Crystal record: Cu4SbAs (P4mm)

The starting structure is that of Cu2Sb (P4/nmm), with half of the Sb replaced by As in one ordered arrangement.

PBE: plane-wave DFT (GPAW), gave the structure
PET-MAD-S 1.6: machine-learned potential, relaxed for itself

Computing times, on virtual CPUs of a shared server
Method | k-points | One run
PBE (GPAW) | 9×9×6 | 2.4 min on 2 CPUs
r2SCAN (VASP) | 9×9×6 | not given
PET-MAD-S 1.6 | n/a | under 1 s on 1 CPU
One run is the wall time to compute the 6-atom cell from scratch, at fixed geometry with those k-points, plus any analysis of its bands, orbitals and charges, which differs between methods.

The density of states is a broadened average over interpolated bands, and can be 20% or more from the value at the Fermi level itself.

{"space_group": "P4mm (No. 99)", "abc_angstrom": [3.944, 3.944, 6.049], "angles": [90, 90, 90], "sites": [["Cu", "2c", 0, 0.5, 0.0102], ["Cu", "1b", 0.5, 0.5, 0.7135], ["Cu", "1a", 0, 0, 0.2763], ["As", "1b", 0.5, 0.5, 0.2895], ["Sb", "1a", 0, 0, 0.7003]]}

Method | Formation energy (eV/atom) | Volume per atom (Å³) | Bulk modulus (GPa) | Density of states at E_F (states/eV per atom)
PBE | 0.029 | 15.68 | n/a | 0.34
PET-MAD-S 1.6 | 0.044 | 15.10 | 105 | n/a

It has no band gap in PBE.

At 0 K, PET-MAD-S 1.6 finds it unstable, with imaginary vibration in a supercell of 48 atoms (down to 28i cm⁻¹). In PBE it is unstable against its elements.